Relaxed structures: RuNiGeSi

A uniaxial stress strained RuNiGeSi along [100]. Positive strain is tensile. Indices refer to the conventional cell of the ordered crystal (Pmn21). The atoms and the rest of the lattice relaxed, so that the only stress is the imposed one.

RuNiGeSi (Pmn21), -1% uniaxial strain along [100], relaxed in r2SCAN (VASP):
{"group": "Pmn2_1", "cell": {"a": 3.065, "b": 5.524, "c": 6.306}, "sites": [["Ge", "2a", 0, 0.4325, 0.0621], ["Ni", "2a", 0, 0.7556, 0.8026], ["Ru", "2a", 0, 0.2438, 0.6982], ["Si", "2a", 0, 0.9455, 0.437]]}

RuNiGeSi (Pmn21), -1% uniaxial strain along [100], relaxed in PBEsol (VASP):
{"group": "Pmn2_1", "cell": {"a": 3.042, "b": 5.526, "c": 6.283}, "sites": [["Ge", "2a", 0, 0.4328, 0.0613], ["Ni", "2a", 0, 0.7567, 0.804], ["Ru", "2a", 0, 0.2449, 0.6975], ["Si", "2a", 0, 0.9462, 0.4372]]}

RuNiGeSi (Pmn21), -2% uniaxial strain along [100], relaxed in r2SCAN (VASP):
{"group": "Pmn2_1", "cell": {"a": 3.034, "b": 5.538, "c": 6.323}, "sites": [["Ge", "2a", 0, 0.4329, 0.0611], ["Ni", "2a", 0, 0.7554, 0.8028], ["Ru", "2a", 0, 0.2434, 0.6982], ["Si", "2a", 0, 0.9458, 0.4379]]}

RuNiGeSi (Pmn21), -2% uniaxial strain along [100], relaxed in PBEsol (VASP):
{"group": "Pmn2_1", "cell": {"a": 3.011, "b": 5.546, "c": 6.295}, "sites": [["Ge", "2a", 0, 0.4334, 0.0602], ["Ni", "2a", 0, 0.7567, 0.8042], ["Ru", "2a", 0, 0.2445, 0.6973], ["Si", "2a", 0, 0.9462, 0.4383]]}

RuNiGeSi (Pmn21), -3% uniaxial strain along [100], relaxed in r2SCAN (VASP):
{"group": "Pmn2_1", "cell": {"a": 3.003, "b": 5.555, "c": 6.337}, "sites": [["Ge", "2a", 0, 0.4334, 0.0601], ["Ni", "2a", 0, 0.7554, 0.8031], ["Ru", "2a", 0, 0.2431, 0.698], ["Si", "2a", 0, 0.946, 0.4388]]}

RuNiGeSi (Pmn21), -3% uniaxial strain along [100], relaxed in PBEsol (VASP):
{"group": "Pmn2_1", "cell": {"a": 2.98, "b": 5.571, "c": 6.303}, "sites": [["Ge", "2a", 0, 0.4342, 0.0592], ["Ni", "2a", 0, 0.757, 0.8045], ["Ru", "2a", 0, 0.244, 0.6969], ["Si", "2a", 0, 0.9459, 0.4394]]}

RuNiGeSi (Pmn21), -3% uniaxial strain along [100], other dimensions held, relaxed in r2SCAN (VASP):
{"group": "Pmn2_1", "cell": {"a": 3.003, "b": 5.51, "c": 6.29}, "sites": [["Ge", "2a", 0, 0.4321, 0.0605], ["Ni", "2a", 0, 0.7559, 0.8033], ["Ru", "2a", 0, 0.2441, 0.6976], ["Si", "2a", 0, 0.9453, 0.4386]]}

RuNiGeSi (Pmn21), -3% uniaxial strain along [100], other dimensions held, relaxed in PBEsol (VASP):
{"group": "Pmn2_1", "cell": {"a": 2.98, "b": 5.508, "c": 6.269}, "sites": [["Ge", "2a", 0, 0.4326, 0.0596], ["Ni", "2a", 0, 0.757, 0.8045], ["Ru", "2a", 0, 0.245, 0.6969], ["Si", "2a", 0, 0.9456, 0.4391]]}
